Relaxed structures: Nb5Ru

In Nb5Ru, every Nb atom was replaced by V, Mo or Hf. Each began in the structure of Nb5Ru, and the atoms and the lattice relaxed within its symmetry.

V5Ru (P4/mmm), relaxed in PBEsol (GPAW):
{"group": "P4/mmm", "cell": {"a": 2.956, "c": 8.925}, "sites": [["Ru", "1d", 0.5, 0.5, 0.5], ["V", "1a", 0, 0, 0], ["V", "2g", 0, 0, 0.3306], ["V", "2h", 0.5, 0.5, 0.1654]]}

Mo5Ru (P4/mmm), unstable to distortion according to a learned potential, relaxed in r2SCAN (VASP):
{"group": "P4/mmm", "cell": {"a": 3.138, "c": 9.396}, "sites": [["Mo", "1a", 0, 0, 0], ["Mo", "2g", 0, 0, 0.3298], ["Mo", "2h", 0.5, 0.5, 0.169], ["Ru", "1d", 0.5, 0.5, 0.5]]}

Mo5Ru (P4/mmm), unstable to distortion according to a learned potential, relaxed in PBEsol (GPAW):
{"group": "P4/mmm", "cell": {"a": 3.114, "c": 9.315}, "sites": [["Mo", "1a", 0, 0, 0], ["Mo", "2g", 0, 0, 0.33], ["Mo", "2h", 0.5, 0.5, 0.1687], ["Ru", "1d", 0.5, 0.5, 0.5]]}

Hf5Ru (P4/mmm), relaxed in r2SCAN (VASP):
{"group": "P4/mmm", "cell": {"a": 3.215, "c": 11.834}, "sites": [["Hf", "1a", 0, 0, 0], ["Hf", "2g", 0, 0, 0.3639], ["Hf", "2h", 0.5, 0.5, 0.1857], ["Ru", "1d", 0.5, 0.5, 0.5]]}

Hf5Ru (P4/mmm), relaxed in PBEsol (GPAW):
{"group": "P4/mmm", "cell": {"a": 3.196, "c": 11.698}, "sites": [["Hf", "1a", 0, 0, 0], ["Hf", "2g", 0, 0, 0.3628], ["Hf", "2h", 0.5, 0.5, 0.1846], ["Ru", "1d", 0.5, 0.5, 0.5]]}

Hf5Ru (P4/mmm), held on the lattice of Nb5Ru, relaxed in r2SCAN (VASP):
{"group": "P4/mmm", "cell": {"a": 3.24, "c": 9.816}, "sites": [["Hf", "1a", 0, 0, 0], ["Hf", "2g", 0, 0, 0.3514], ["Hf", "2h", 0.5, 0.5, 0.1724], ["Ru", "1d", 0.5, 0.5, 0.5]]}

Hf5Ru (P4/mmm), held on the lattice of Nb5Ru, relaxed in PBEsol (GPAW):
{"group": "P4/mmm", "cell": {"a": 3.214, "c": 9.704}, "sites": [["Hf", "1a", 0, 0, 0], ["Hf", "2g", 0, 0, 0.35], ["Hf", "2h", 0.5, 0.5, 0.1717], ["Ru", "1d", 0.5, 0.5, 0.5]]}
